Relaxed structures: InAuAl2P4

A uniaxial stress strained InAuAl2P4 along [010]. Positive strain is tensile. Indices refer to the conventional cell of the ordered crystal (Pmm2). On the tetragonal axes of the simpler crystal in which Au and In aren't told apart, [010] is of the type <100>. The atoms and the rest of the lattice relaxed, so that the only stress is the imposed one.

InAuAl2P4 (Pmm2), -0.8% uniaxial strain along [010], relaxed in PBEsol (VASP):
{"group": "Pmm2", "cell": {"a": 3.894, "b": 7.551, "c": 5.863}, "sites": [["Al", "2g", 0, 0.2563, 0.9995], ["Au", "1d", 0.5, 0.5, 0.4883], ["In", "1c", 0.5, 0, 0.498], ["P", "1a", 0, 0, 0.2285], ["P", "1b", 0, 0.5, 0.2489], ["P", "2h", 0.5, 0.2653, 0.7686]]}

InAuAl2P4 (Pmm2), -1.6% uniaxial strain along [010], relaxed in PBEsol (VASP):
{"group": "Pmm2", "cell": {"a": 3.897, "b": 7.49, "c": 5.889}, "sites": [["Al", "2g", 0, 0.2567, 0.9991], ["Au", "1d", 0.5, 0.5, 0.4879], ["In", "1c", 0.5, 0, 0.4963], ["P", "1a", 0, 0, 0.2288], ["P", "1b", 0, 0.5, 0.2499], ["P", "2h", 0.5, 0.2651, 0.7694]]}

InAuAl2P4 (Pmm2), -2.4% uniaxial strain along [010], relaxed in PBEsol (VASP):
{"group": "Pmm2", "cell": {"a": 3.901, "b": 7.429, "c": 5.913}, "sites": [["Al", "2g", 0, 0.2571, 0.9987], ["Au", "1d", 0.5, 0.5, 0.4875], ["In", "1c", 0.5, 0, 0.4947], ["P", "1a", 0, 0, 0.2292], ["P", "1b", 0, 0.5, 0.251], ["P", "2h", 0.5, 0.265, 0.7701]]}

InAuAl2P4 (Pmm2), -2.4% uniaxial strain along [010], other dimensions held, relaxed in PBEsol (VASP):
{"group": "Pmm2", "cell": {"a": 3.891, "b": 7.429, "c": 5.835}, "sites": [["Al", "2g", 0, 0.2567, 0.9985], ["Au", "1d", 0.5, 0.5, 0.487], ["In", "1c", 0.5, 0, 0.4959], ["P", "1a", 0, 0, 0.2294], ["P", "1b", 0, 0.5, 0.2504], ["P", "2h", 0.5, 0.265, 0.7701]]}
